Relaxed structures: AuAg5In2

In AuAg5In2, one Ag atom in 20 (site 3 of 3) was replaced by Li, Cu or Cd. All runs used one cell of 32 atoms, in which the atoms and the lattice relaxed.

AuAg5In2 (Pbam), relaxed in r2SCAN:
{"group": "Pbam", "cell": {"a": 5.949, "b": 11.936, "c": 4.135}, "sites": [["Ag", "2a", 0, 0, 0], ["Ag", "4g", 0.0156, 0.2506, 0], ["Ag", "4h", 0.2341, 0.8718, 0.5], ["Au", "2c", 0, 0.5, 0], ["In", "4h", 0.2373, 0.622, 0.5]]}

AuAg5In2 (Pbam), relaxed in PBEsol:
{"group": "Pbam", "cell": {"a": 5.879, "b": 11.785, "c": 4.1}, "sites": [["Ag", "2a", 0, 0, 0], ["Ag", "4g", 0.0108, 0.2504, 0], ["Ag", "4h", 0.2391, 0.8727, 0.5], ["Au", "2c", 0, 0.5, 0], ["In", "4h", 0.2417, 0.623, 0.5]]}

Li substituting for Ag (site 3 of 3) in AuAg5In2 (Pbam), 1 in 20, relaxed in r2SCAN:
32
Lattice="-5.9447 -0.002 -4.1109 5.9447 0.002 -4.1109 -0.004 -11.9678 0" pbc="T T T"
Ag 0.004 -0.017 -8.198
Ag -1.406 -10.451 -6.166
In 1.546 -10.495 -6.166
Ag 1.568 -7.514 -6.166
In -1.419 -7.446 -6.166
In 1.413 -4.512 -6.166
Ag -1.576 -4.44 -6.166
In -1.551 -1.454 -6.166
Li 1.46 -1.473 -6.166
Ag -5.868 -8.976 -4.117
Ag -2.89 -8.994 -4.116
Ag 0.077 -8.974 -4.105
Ag 3.054 -8.991 -4.106
Ag -2.975 -5.983 -4.113
Au -0.008 -5.979 -4.106
Ag 2.97 -5.981 -4.109
Ag -3.069 -2.977 -4.09
Ag -0.07 -2.983 -4.142
Ag 2.876 -2.975 -4.132
Ag 5.875 -2.98 -4.079
Au -3.004 -0.033 -4.073
Ag 0.004 -0.017 -4.134
Au 2.941 -0.031 -4.148
In 1.557 -10.527 -2.055
Ag -1.4 -10.447 -2.055
Ag 1.567 -7.517 -2.055
In -1.427 -7.446 -2.055
In 1.414 -4.51 -2.055
Ag -1.574 -4.44 -2.055
In -1.537 -1.468 -2.055
Ag 1.399 -1.539 -2.055
Au -0.008 -5.979 -0.005

Li substituting for Ag (site 3 of 3) in AuAg5In2 (Pbam), 1 in 20, relaxed in PBEsol:
32
Lattice="-5.8774 -0.0006 -4.0791 5.8774 0.0006 -4.0791 -0.001 -11.8051 0" pbc="T T T"
Ag 0.008 -0.016 -8.134
Ag -1.408 -10.317 -6.119
In 1.511 -10.344 -6.119
In -1.422 -7.357 -6.119
Ag 1.527 -7.402 -6.119
Ag -1.531 -4.391 -6.119
In 1.419 -4.443 -6.119
Li 1.456 -1.456 -6.119
In -1.514 -1.448 -6.119
Ag -5.822 -8.854 -4.085
Ag -2.879 -8.867 -4.085
Ag 0.056 -8.853 -4.073
Ag 2.999 -8.867 -4.073
Ag -2.94 -5.901 -4.083
Au -0.007 -5.898 -4.073
Ag 2.937 -5.9 -4.075
Ag -3.011 -2.936 -4.057
Ag -0.048 -2.943 -4.107
Ag 2.867 -2.936 -4.101
Ag 5.829 -2.942 -4.051
Ag 0.008 -0.016 -4.103
Au 2.916 -0.025 -4.114
Au -2.962 -0.025 -4.044
In 1.52 -10.37 -2.04
Ag -1.407 -10.314 -2.04
In -1.432 -7.357 -2.04
Ag 1.527 -7.404 -2.04
Ag -1.534 -4.392 -2.04
In 1.421 -4.436 -2.04
In -1.499 -1.458 -2.04
Ag 1.41 -1.505 -2.04
Au -0.007 -5.898 -0.006

Cu substituting for Ag (site 3 of 3) in AuAg5In2 (Pbam), 1 in 20, relaxed in r2SCAN:
32
Lattice="-5.9226 0.0041 -4.1302 5.9226 -0.0041 -4.1302 0.0081 -11.886 0" pbc="T T T"
Au 0.008 -5.932 -8.253
Ag 0.014 -0.033 -8.228
In 1.549 -10.484 -6.195
Ag -1.406 -10.367 -6.195
Ag 1.572 -7.466 -6.195
In -1.408 -7.391 -6.195
Ag -1.587 -4.407 -6.195
In 1.412 -4.434 -6.195
Cu 1.411 -1.502 -6.195
In -1.506 -1.45 -6.195
Ag -0.064 -2.949 -4.164
Ag 2.858 -2.94 -4.162
Ag 0.014 -0.033 -4.163
Au 2.94 -0.034 -4.151
Ag -5.83 -8.913 -4.124
Ag -2.873 -8.931 -4.119
Ag 0.093 -8.917 -4.136
Ag 3.05 -8.935 -4.141
Ag -2.96 -5.932 -4.121
Au 0.008 -5.932 -4.137
Ag 2.962 -5.936 -4.14
Ag 5.858 -2.953 -4.096
Ag -3.064 -2.935 -4.098
Au -2.982 -0.03 -4.11
In 1.558 -10.45 -2.065
Ag -1.368 -10.379 -2.065
Ag 1.577 -7.471 -2.065
In -1.401 -7.393 -2.065
In 1.413 -4.483 -2.065
Ag -1.545 -4.409 -2.065
In -1.58 -1.455 -2.065
Ag 1.391 -1.528 -2.065

Cu substituting for Ag (site 3 of 3) in AuAg5In2 (Pbam), 1 in 20, relaxed in PBEsol:
32
Lattice="-5.857 0.0038 -4.0938 5.857 -0.0038 -4.0938 0.0076 -11.7445 0" pbc="T T T"
Au 0.006 -5.862 -8.182
Ag -0.037 -2.913 -8.154
Ag 0.011 -0.028 -8.158
Ag -1.416 -10.258 -6.141
In 1.508 -10.338 -6.141
Ag 1.528 -7.365 -6.141
In -1.417 -7.316 -6.141
Ag -1.538 -4.368 -6.141
In 1.421 -4.377 -6.141
Cu 1.423 -1.473 -6.141
In -1.475 -1.443 -6.141
Ag -5.792 -8.809 -4.089
Ag -2.867 -8.822 -4.086
Ag 0.065 -8.812 -4.099
Ag 2.99 -8.826 -4.102
Ag -2.927 -5.862 -4.086
Au 0.006 -5.862 -4.1
Ag 2.93 -5.866 -4.101
Ag -3.001 -2.907 -4.065
Ag -0.037 -2.913 -4.127
Ag 2.856 -2.91 -4.123
Au -2.951 -0.029 -4.067
Ag 0.011 -0.028 -4.124
Au 2.906 -0.033 -4.121
Ag -1.383 -10.264 -2.047
In 1.517 -10.314 -2.047
Ag 1.531 -7.369 -2.047
In -1.41 -7.318 -2.047
Ag -1.503 -4.369 -2.047
In 1.422 -4.417 -2.047
In -1.531 -1.45 -2.047
Ag 1.404 -1.498 -2.047

Cd substituting for Ag (site 3 of 3) in AuAg5In2 (Pbam), 1 in 20, relaxed in r2SCAN:
32
Lattice="-6.0016 0.0226 -4.0805 6.0016 -0.0226 -4.0805 0.0452 -12.0711 0" pbc="T T T"
Ag 0.034 -12.056 -8.147
Ag -1.391 -10.516 -6.121
In 1.598 -10.527 -6.121
Ag 1.612 -7.585 -6.121
In -1.405 -7.501 -6.121
In 1.46 -4.629 -6.121
Ag -1.565 -4.491 -6.121
In -1.626 -1.461 -6.121
Cd 1.441 -1.533 -6.121
Au -2.964 -12.051 -4.057
Ag 0.034 -12.056 -4.094
Au 3.038 -12.073 -4.104
Ag 3.113 -9.064 -4.069
Ag -5.896 -9.018 -4.091
Ag -2.888 -9.041 -4.092
Ag 0.106 -9.041 -4.07
Ag 3.028 -6.054 -4.075
Ag -2.974 -6.031 -4.086
Au 0.02 -6.042 -4.072
Ag 5.937 -3.059 -4.067
Ag -3.057 -3.019 -4.071
Ag -0.065 -3.036 -4.094
Ag 2.945 -3.042 -4.09
In 1.604 -10.611 -2.04
Ag -1.381 -10.519 -2.04
Ag 1.61 -7.586 -2.04
In -1.411 -7.506 -2.04
In 1.456 -4.572 -2.04
Ag -1.556 -4.492 -2.04
Ag 1.425 -1.554 -2.04
In -1.49 -1.471 -2.04
Au 0.02 -6.042 -0.009

Cd substituting for Ag (site 3 of 3) in AuAg5In2 (Pbam), 1 in 20, relaxed in PBEsol:
32
Lattice="-5.9367 0.0127 -4.0354 5.9367 -0.0127 -4.0354 0.0253 -11.9325 0" pbc="T T T"
Ag 0.017 -11.918 -8.057
Ag -1.413 -10.409 -6.053
In 1.542 -10.392 -6.053
Ag 1.555 -7.484 -6.053
In -1.424 -7.432 -6.053
In 1.459 -4.562 -6.053
Ag -1.529 -4.454 -6.053
In -1.588 -1.463 -6.053
Cd 1.443 -1.507 -6.053
Au 2.99 -11.927 -4.057
Au -2.947 -11.914 -4.013
Ag 0.017 -11.918 -4.049
Ag 3.041 -8.954 -4.023
Ag -5.87 -8.926 -4.046
Ag -2.896 -8.941 -4.047
Ag 0.066 -8.939 -4.024
Ag -2.952 -5.967 -4.043
Au 0.009 -5.972 -4.025
Ag 2.985 -5.979 -4.028
Ag -3.006 -2.989 -4.024
Ag -0.046 -3.001 -4.049
Ag 2.931 -3.002 -4.046
Ag 5.891 -3.014 -4.021
In 1.547 -10.473 -2.018
Ag -1.409 -10.411 -2.018
Ag 1.554 -7.483 -2.018
In -1.434 -7.436 -2.018
Ag -1.524 -4.454 -2.018
In 1.456 -4.499 -2.018
In -1.454 -1.469 -2.018
Ag 1.433 -1.521 -2.018
Au 0.009 -5.972 -0.01
